TiZr3Se5Te3 (P3m1)

TiZr3Se5Te3 was modelled from TiPt3Se5Te3 (P3m1; itself made from PtSe2 by substitution) by replacing Pt by Zr.

Method
rev-vdW-DF2: plane-wave DFT (VASP), gave the structure
HSE06: hybrid DFT (VASP), at the rev-vdW-DF2 geometry
MS-B86bl: meta-GGA DFT (VASP), at the rev-vdW-DF2 geometry

Computing times, on virtual CPUs of a shared Intel Xeon server
Method | k-points | One run
rev-vdW-DF2 (VASP) | 10×10×2 | not given
MS-B86bl (VASP) | 10×10×2 | not given
HSE06 (VASP) | 10×10×2 | not given
PBEsol+DMFT (w2dynamics) | 10×10×2 | 9.9 min on 8 CPUs
One run is the wall time to compute the 12-atom cell from scratch, at fixed geometry with those k-points, plus any analysis of its bands, orbitals and charges, which differs between methods. HSE06 (VASP) takes its exact exchange from every second k-point along each axis. DMFT's k-points and times are for primitive cells, which can have fewer atoms, and one run covers its bands and all the iterations of its loop.

HSE06 tends to make a metal's bands too wide and its moments too large, so a GGA is often nearer to measurement. MS-B86bl is a meta-GGA “made simple”, meant for molecules on metals. The density of states is a broadened average over interpolated bands, and can be 20% or more from the value at the Fermi level itself.

Properties
Formation energy (eV/atom): rev-vdW-DF2 gives −1.133
Volume per atom (Å³): rev-vdW-DF2 gives 26.12
Density of states within 0.4 eV of E_F (states/eV per atom): rev-vdW-DF2 gives 0.34, HSE06 gives 0.20, MS-B86bl gives 0.29

It has no band gap in rev-vdW-DF2, and the states at the Fermi level are mainly Zr d and Ti d. It has none in HSE06 either. Dynamical mean-field theory (PBEsol+DMFT in w2dynamics; U = 3.7 eV and J = 0.57 eV on Ti d; a static U of 3 eV on Se p and 2 eV on Te p) describes the paramagnet at 600 K. Such results depend on U and J, and some true Mott insulators stay metals. The paramagnet is a Fermi liquid. It has a mass enhancement of 1.0 and no large unscreened d moment.

Structure
The crystal is trigonal (P3m1). Its primitive cell in fractional coordinates:
a, b, c = 3.771, 3.771, 25.451 Å; α, β, γ = 90°, 90°, 120°
Ti 0 0 0.244
Se 0.6667 0.3333 0.191
Se 0.3333 0.6667 0.0751
Se 0.6667 0.3333 0.4357
Se 0.6667 0.3333 0.6767
Se 0.3333 0.6667 0.5612
Te 0.3333 0.6667 0.3144
Te 0.6667 0.3333 0.9384
Te 0.3333 0.6667 0.8134
Zr 0 0 0.0142
Zr 0 0 0.4984
Zr 0 0 0.7375